Relaxed structures: Cu3Sn

In Cu3Sn, one Sn atom in 6 was replaced by Nb, Ta or Ir. All runs used one cell of 24 atoms, in which the atoms and the lattice relaxed.

Nb substituting for Sn in Cu3Sn (P63/mmc), 1 in 6, relaxed in r2SCAN (VASP):
{"group": "R32", "cell": {"a": 9.458, "c": 12.953}, "sites": [["Cu", "9d", 0, 0.8194, 0], ["Cu", "9e", 0, 0.5127, 0.5], ["Cu", "18f", 0.0023, 0.8293, 0.667], ["Cu", "18f", 0.0063, 0.5145, 0.166], ["Nb", "3b", 0, 0, 0.5], ["Sn", "6c", 0, 0, 0.1652], ["Sn", "9d", 0, 0.3362, 0]]}

Nb substituting for Sn in Cu3Sn (P63/mmc), 1 in 6, relaxed in PBEsol (VASP):
{"group": "R32", "cell": {"a": 9.409, "c": 12.894}, "sites": [["Cu", "9d", 0, 0.8197, 0], ["Cu", "9e", 0, 0.5124, 0.5], ["Cu", "18f", 0.0018, 0.8293, 0.6666], ["Cu", "18f", 0.0065, 0.5142, 0.1659], ["Nb", "3b", 0, 0, 0.5], ["Sn", "6c", 0, 0, 0.1653], ["Sn", "9d", 0, 0.3354, 0]]}

Ta substituting for Sn in Cu3Sn (P63/mmc), 1 in 6, relaxed in r2SCAN (VASP):
{"group": "R32", "cell": {"a": 9.464, "c": 12.928}, "sites": [["Cu", "9d", 0, 0.5131, 0], ["Cu", "9e", 0, 0.8175, 0.5], ["Cu", "18f", 0.0017, 0.8302, 0.1665], ["Cu", "18f", 0.0075, 0.5148, 0.6656], ["Sn", "6c", 0, 0, 0.335], ["Sn", "9e", 0, 0.3349, 0.5], ["Ta", "3a", 0, 0, 0]]}

Ta substituting for Sn in Cu3Sn (P63/mmc), 1 in 6, relaxed in PBEsol (VASP):
{"group": "R32", "cell": {"a": 9.419, "c": 12.865}, "sites": [["Cu", "9d", 0, 0.5127, 0], ["Cu", "9e", 0, 0.8159, 0.5], ["Cu", "18f", 0.001, 0.8308, 0.1665], ["Cu", "18f", 0.0076, 0.5146, 0.6656], ["Sn", "6c", 0, 0, 0.3359], ["Sn", "9e", 0, 0.3341, 0.5], ["Ta", "3a", 0, 0, 0]]}

Ir substituting for Sn in Cu3Sn (P63/mmc), 1 in 6, relaxed in r2SCAN (VASP):
{"group": "R32", "cell": {"a": 9.41, "c": 12.917}, "sites": [["Cu", "9d", 0, 0.521, 0], ["Cu", "9e", 0, 0.8162, 0.5], ["Cu", "18f", 0.0006, 0.832, 0.836], ["Cu", "18f", 0.01, 0.5112, 0.6651], ["Ir", "3a", 0, 0, 0], ["Sn", "6c", 0, 0, 0.3364], ["Sn", "9e", 0, 0.3322, 0.5]]}

Ir substituting for Sn in Cu3Sn (P63/mmc), 1 in 6, relaxed in PBEsol (VASP):
{"group": "R32", "cell": {"a": 9.366, "c": 12.855}, "sites": [["Cu", "9d", 0, 0.5198, 0], ["Cu", "9e", 0, 0.8149, 0.5], ["Cu", "18f", 0.0008, 0.833, 0.8356], ["Cu", "18f", 0.01, 0.5112, 0.665], ["Ir", "3a", 0, 0, 0], ["Sn", "6c", 0, 0, 0.3372], ["Sn", "9e", 0, 0.332, 0.5]]}
